Computed properties of Hf3Ag (P4/mmm)

This crystal was modelled from Hf3Pd (P4/mmm) by replacing Pd by Ag.

How was it computed?
r2SCAN: meta-GGA DFT (our DFT code), gave the structure
HSE06: hybrid DFT (our DFT code), relaxed for itself

Computing times, on virtual CPUs of a shared AMD EPYC server
Method | k-points | One run
r2SCAN (our DFT code) | 11×11×5 | 29 s on 1 CPU
LAK (VASP) | 11×11×5 | not given
HSE12s (our DFT code) | 9×9×4 | 50 s on 4 CPUs
HSE06 (our DFT code) | 9×9×4 | 40 s on 4 CPUs
One run is the wall time to compute the 4-atom cell from scratch, at fixed geometry with those k-points, plus any analysis of its bands, orbitals and charges, which differs between methods.

The plasma energy is the unscreened one, from the bands' slopes on the Fermi surface, which was sampled on a fine grid of its own, and not on the k-mesh. It is not the plasmon's energy, which is shifted by transitions between bands. Among metals that have been measured, Drude fits to optical data mostly come within 10% of such values for simple and noble metals. They are up to about 40% lower for transition metals and their compounds, and lower still for strongly correlated ones. The mean over directions is a root mean square. Spin-orbit coupling can matter with Hf: in tests on metals with 5d elements, it lowered the plasma energy by 5% typically and 17% at most. The resistivity is only the part that phonons cause in a perfect, ordered crystal, by the Boltzmann equation with harmonic phonons and no thermal expansion. In tests, half of 74 compounds measured 1.1 to 2 times r2SCAN's value, or 1.2 to 2.1 times PBEsol's, in part from their defects. A quarter measured more, carbides often several times as much, and a few about a third less than was computed. Spin-orbit coupling is left out, and can matter with Hf: in tests with Ta, W, Re, Ir and Pt, leaving it out put the resistivity 4 to 36% low. The mean over directions is the inverse of the mean conductivity, and is near a polycrystal's value. HSE06 tends to make a metal's bands too wide and its moments too large, so a GGA is often nearer to measurement.

Where are the atoms?
The crystal is tetragonal (P4/mmm). Its primitive cell in POSCAR format:
Hf3Ag
1.0
3.159 0 0
0 3.159 0
0 0 8.3392
Ag Hf
1 3
Direct
0 0 0.5
0 0 0
0.5 0.5 0.2591
0.5 0.5 0.7409

What is known of its stability?
At 0 K, r2SCAN finds no imaginary vibration in a supercell of 128 atoms.

What does the calculation predict?
Formation energy (eV/atom): r2SCAN gives −0.030, HSE06 gives −0.016
Volume per atom (Å³): r2SCAN gives 20.80, HSE06 gives 21.28
Resistivity from phonons at 300 K (mean over directions), in μΩ cm: r2SCAN gives 44.6
Drude plasma energy (mean over directions), in eV: r2SCAN gives 3.17

It has no band gap in r2SCAN, and the states at the Fermi level are mainly Hf d. It has none in HSE12s or HSE06 either.